Cd2Br5Cl (C2)

This crystal was derived from HgBr3 (C2) by replacing Hg by Cd, then replacing 16.7% of the Br by Cl in an ordered pattern.

The geometry is from PBEsol (our DFT code, 420 eV cutoff) under symmetry constraints. Single-point runs followed with G0W0@HSE06 (VASP) and the hybrid DSH (our DFT code).

Computing times, on virtual CPUs of a shared AMD EPYC server
Method | k-points | One run
PBEsol (our DFT code) | 5×5×3 | 51 s on 1 CPU
DSH (our DFT code) | 3×3×2 | 1.7 min on 1 CPU
HSE06 (VASP) | 3×3×2 | not given
G0W0@HSE06 (VASP) | 2×2×2 | not given
evGW0@r2SCAN (VASP) | 2×2×2 | not given
One run is the wall time to compute the 8-atom cell from scratch, at fixed geometry with those k-points, plus any analysis of its bands, orbitals and charges, which differs between methods. One run of DSH (our DFT code) leaves out the run for its permittivity.

The G0W0@HSE06 gap is rough, as its basis and k-mesh aren't fully converged. The formation energy's elemental references include the Br2 molecule. DSH is the doubly screened hybrid on PBE, with full exact exchange at short range, a share 1/ε∞ at long range, and a range that follows from the valence electrons' density. By the cell's electronic permittivity in r2SCAN, 1/ε∞ is 29.7%.

Monoclinic, C2 (No. 5), with a = 12.034 Å, b = 6.126 Å, c = 9.300 Å, β = 123.2°
Cl 2a (0, 0.755, 0)
Br 2b (0, 0.734, 1/2), 4c (0.1071, 0.248, 0.823), 4c (0.2488, 0.239, 0.352)
Cd 4c (0.1923, 0.998, 0.090)

Cd has 3 Br at 2.59 to 2.61 and 1 Cl at 2.48 Å.

Band gap (eV): PBEsol gives 2.27, G0W0@HSE06 gives 5.16, DSH gives 4.89
Formation energy (eV/atom): PBEsol gives −0.786
Volume per atom (Å³): PBEsol gives 35.87
Bulk modulus (GPa): PBEsol gives 3
Harmonic-mean electron mass (m_e): PBEsol gives 0.862
Harmonic-mean hole mass (m_e): PBEsol gives 2.21

In PBEsol the gap is indirect; the valence edge is mainly Br p; the conduction edge is mainly Br p. The self-consistent evGW0@r2SCAN in the program VASP gives a band gap of 5.18 eV. Local-orbital PBEsol in the program GPAW disagrees on the harmonic-mean electron mass, giving 1.079 m_e. r2SCAN in our DFT code has no result, as it relaxes the crystal to another structure. r2SCAN in the program VASP has no result, as it relaxes the crystal to another structure.

At 0 K, PBEsol finds a vibration that is very soft or unstable. Its PBEsol energy of mixing from CdBr3 and CdCl3 in the C2 structure is −15 meV/atom.